Relaxed structures: MgAgSb

In MgAgSb, every Mg atom was replaced by Zn or Cd. Each began in the structure of MgAgSb, and the atoms and the lattice relaxed within its symmetry.

ZnAgSb (F-43m), unstable to distortion according to a learned potential, relaxed in LDA (ABINIT):
{"group": "F-43m", "cell": {"a": 6.28}, "sites": [["Ag", "4c", 0.25, 0.25, 0.25], ["Sb", "4a", 0, 0, 0], ["Zn", "4b", 0, 0, 0.5]]}

ZnAgSb (F-43m), unstable to distortion according to a learned potential, relaxed in revTPSS (VASP):
{"group": "F-43m", "cell": {"a": 6.326}, "sites": [["Ag", "4c", 0.25, 0.25, 0.25], ["Sb", "4a", 0, 0, 0], ["Zn", "4b", 0, 0, 0.5]]}

CdAgSb (F-43m), relaxed in PBEsol (VASP):
{"group": "F-43m", "cell": {"a": 6.552}, "sites": [["Ag", "4c", 0.25, 0.25, 0.25], ["Cd", "4b", 0, 0, 0.5], ["Sb", "4a", 0, 0, 0]]}

CdAgSb (F-43m), relaxed in LDA (ABINIT):
{"group": "F-43m", "cell": {"a": 6.48}, "sites": [["Ag", "4c", 0.25, 0.25, 0.25], ["Cd", "4b", 0, 0, 0.5], ["Sb", "4a", 0, 0, 0]]}

CdAgSb (F-43m), relaxed in revTPSS (VASP):
{"group": "F-43m", "cell": {"a": 6.563}, "sites": [["Ag", "4c", 0.25, 0.25, 0.25], ["Cd", "4b", 0, 0, 0.5], ["Sb", "4a", 0, 0, 0]]}

CdAgSb (F-43m), held on the lattice of MgAgSb, relaxed in PBEsol (VASP):
{"group": "F-43m", "cell": {"a": 6.471}, "sites": [["Ag", "4c", 0.25, 0.25, 0.25], ["Cd", "4b", 0, 0, 0.5], ["Sb", "4a", 0, 0, 0]]}

CdAgSb (F-43m), held on the lattice of MgAgSb, relaxed in LDA (ABINIT):
{"group": "F-43m", "cell": {"a": 6.405}, "sites": [["Ag", "4c", 0.25, 0.25, 0.25], ["Cd", "4b", 0, 0, 0.5], ["Sb", "4a", 0, 0, 0]]}

CdAgSb (F-43m), held on the lattice of MgAgSb, relaxed in revTPSS (VASP):
{"group": "F-43m", "cell": {"a": 6.489}, "sites": [["Ag", "4c", 0.25, 0.25, 0.25], ["Cd", "4b", 0, 0, 0.5], ["Sb", "4a", 0, 0, 0]]}
